Monoclinic LuIn3O6 from first principles

This crystal was built from GaAl3O6 (Cm; itself made from Al2O3 by substitution) by replacing Al by In, then replacing Ga by Lu.

VASP relaxed the cell in PBE, with PBE PAW potentials (O, In_d, Lu_3), a 520 eV cutoff, Gaussian smearing of 0.02 eV. That geometry also served for the hybrid HSE06@PBE (GPAW) and LAK (VASP). A copy was also relaxed with the machine-learned potential MACE-MPA-0.

Computing times, on virtual CPUs of a shared server
Method | k-points | One run
PBE (VASP) | 8×4×8 | not given
LAK (VASP) | 8×4×8 | not given
HSE06@PBE (GPAW) | 5×2×5 | 12 min on 8 CPUs
MACE-MPA-0 | n/a | under 1 s on 1 CPU
One run is the wall time to compute the 10-atom cell from scratch, at fixed geometry with those k-points, plus any analysis of its bands, orbitals and charges, which differs between methods.

PBE (VASP): With the Lu_3 pseudopotential, Lu's bonds to O and F come out up to about 1% shorter than in all-electron runs with the same functional, and volumes up to 4% smaller.

data_LuIn3O6
_symmetry_space_group_name_H-M 'Cm'
_symmetry_Int_Tables_number 8
_cell_length_a 12.566
_cell_length_b 3.365
_cell_length_c 6.87
_cell_angle_alpha 90
_cell_angle_beta 107.5
_cell_angle_gamma 90
loop_
_atom_site_label
_atom_site_fract_x
_atom_site_fract_y
_atom_site_fract_z
O1 0.2036 0 0.1407
O2 0.7973 0 0.8558
O3 0.4705 0 0.2147
O4 0.5296 0 0.8037
O5 0.8387 0 0.4712
O6 0.1604 0 0.5257
In1 0.1323 0 0.8147
In2 0.8673 0 0.1803
In3 0.3538 0 0.6785
Lu1 0.6465 0 0.3147

Lu has 6 O at 2.11 to 2.33 Å.

At 0 K, MACE-MPA-0 finds it unstable against strain.

Property | Method and value
Band gap (eV) | PBE gives 1.47, HSE06@PBE gives 3.03, LAK gives 2.24
Formation energy (eV/atom) | PBE gives −2.030, MACE-MPA-0 gives −2.186
Volume per atom (Å³) | PBE gives 13.85, MACE-MPA-0 gives 13.78
Harmonic-mean electron mass (m_e) | PBE gives 0.215
Harmonic-mean hole mass (m_e) | PBE gives 3.14

In PBE the gap is indirect; the valence edge is mainly O p; the conduction edge is mainly In s and O s.